Hexagonal NaTaSeS from first principles

NaTaSeS was modelled from NaNbSeS (P-6m2; itself made from NaNbSe2 by substitution) by replacing Nb by Ta.

The geometry is from LDA (VASP, 500 eV cutoff) under symmetry constraints. Single-point runs followed with the hybrid HSE06@PBE (GPAW) and MS2 (GPAW). Values from the machine-learned potential PET-OMAD-S+D3(BJ) follow a separate relaxation.

Computing times, on virtual CPUs of a shared server
Method | k-points | One run
LDA (VASP) | 9×9×2 | not given
MS2 (GPAW) | 9×9×2 | 2.9 min on 2 CPUs
HSE06@PBE (GPAW) | 5×5×1 | 45 s on 2 CPUs
PET-OMAD-S+D3(BJ) | n/a | under 1 s on 1 CPU
One run is the wall time to compute the 8-atom cell from scratch, at fixed geometry with those k-points, plus any analysis of its bands, orbitals and charges, which differs between methods.

The HSE06@PBE k-mesh misses a band edge, which was reached by a step of 0.17 eV along the LDA bands. The formation energy's elemental references include the S8 molecule. In LDA, the conduction edge lies off the points of symmetry and was only roughly located, which at times puts the electron mass 10% or more off.

Property | Method and value
Band gap (eV) | LDA gives 0.51, HSE06@PBE gives 0.94, MS2 gives 0.70
Formation energy (eV/atom) | LDA gives −1.178, PET-OMAD-S+D3(BJ) gives −1.195
Volume per atom (Å³) | LDA gives 18.07, PET-OMAD-S+D3(BJ) gives 17.73
Bulk modulus (GPa) | LDA gives 84, PET-OMAD-S+D3(BJ) gives 83
Harmonic-mean electron mass (m_e) | LDA gives 0.453, MS2 gives 0.484
Shear modulus (GPa) | LDA gives 53, PET-OMAD-S+D3(BJ) gives 53

In LDA the gap is indirect; the valence edge is mainly Ta d; the conduction edge is mainly Ta d.

At 0 K, LDA finds no imaginary vibration at the zone centre.

data_NaTaSeS
_symmetry_space_group_name_H-M 'P-6m2'
_symmetry_Int_Tables_number 187
_cell_length_a 3.402
_cell_length_b 3.402
_cell_length_c 14.42
_cell_angle_alpha 90
_cell_angle_beta 90
_cell_angle_gamma 120
loop_
_atom_site_label
_atom_site_fract_x
_atom_site_fract_y
_atom_site_fract_z
Na1 0 0 0.2406
S1 0.3333 0.6667 0.1056
Se1 0.6667 0.3333 0.3848
Ta1 0 0 0
Ta2 0 0 0.5

Na has 3 S at 2.77 and 3 Se at 2.86 Å.